Relaxed structures: NbMo2SnS8

One point defect at a time was put into NbMo2SnS8: Mo vacancy; S-on-Mo antisite. The perfect cell has 36 atoms. Its lattice was held, and the atoms relaxed.

NbMo2SnS8 (P-6m2), relaxed in PBE+D3(BJ) (VASP):
{"group": "P-6m2", "cell": {"a": 3.296, "c": 23.817}, "sites": [["Mo", "2i", "2/3", "1/3", 0.2505], ["Nb", "1b", 0, 0, 0.5], ["S", "2g", 0, 0, 0.1868], ["S", "2g", 0, 0, 0.3142], ["S", "2i", "2/3", "1/3", 0.0696], ["S", "2i", "2/3", "1/3", 0.4343], ["Sn", "1a", 0, 0, 0]]}

A neutral Mo vacancy in NbMo2SnS8 (P-6m2), 36-atom cell, relaxed in PBE+D3(BJ) (VASP):
{"group": "P31m", "cell": {"a": 5.709, "c": 23.817}, "sites": [["Mo", "1a", 0, 0, 0.2497], ["Mo", "2b", "1/3", "2/3", 0.2497], ["Mo", "2b", "1/3", "2/3", 0.7572], ["Nb", "3c", 0, 0.667, 0.5028], ["S", "1a", 0, 0, 0.0652], ["S", "1a", 0, 0, 0.4368], ["S", "1a", 0, 0, 0.569], ["S", "1a", 0, 0, 0.9254], ["S", "2b", "1/3", "2/3", 0.0652], ["S", "2b", "1/3", "2/3", 0.4366], ["S", "2b", "1/3", "2/3", 0.5681], ["S", "2b", "1/3", "2/3", 0.9251], ["S", "3c", 0, 0.5849, 0.6878], ["S", "3c", 0, 0.6633, 0.8148], ["S", "3c", 0, 0.6666, 0.186], ["S", "3c", 0, 0.6667, 0.3135], ["Sn", "3c", 0, 0.6666, 0.9954]]}

A neutral S-on-Mo antisite in NbMo2SnS8 (P-6m2), 36-atom cell, relaxed in PBE+D3(BJ) (VASP):
{"group": "P31m", "cell": {"a": 5.709, "c": 23.817}, "sites": [["Mo", "1a", 0, 0, 0.2498], ["Mo", "2b", "1/3", "2/3", 0.2498], ["Mo", "2b", "1/3", "2/3", 0.7593], ["Nb", "3c", 0, 0.6666, 0.5006], ["S", "1a", 0, 0, 0.0678], ["S", "1a", 0, 0, 0.435], ["S", "1a", 0, 0, 0.5666], ["S", "1a", 0, 0, 0.723], ["S", "1a", 0, 0, 0.9277], ["S", "2b", "1/3", "2/3", 0.0676], ["S", "2b", "1/3", "2/3", 0.4348], ["S", "2b", "1/3", "2/3", 0.5663], ["S", "2b", "1/3", "2/3", 0.9274], ["S", "3c", 0, 0.6481, 0.8195], ["S", "3c", 0, 0.6521, 0.6891], ["S", "3c", 0, 0.6666, 0.1861], ["S", "3c", 0, 0.6667, 0.3136], ["Sn", "3c", 0, 0.667, 0.9977]]}
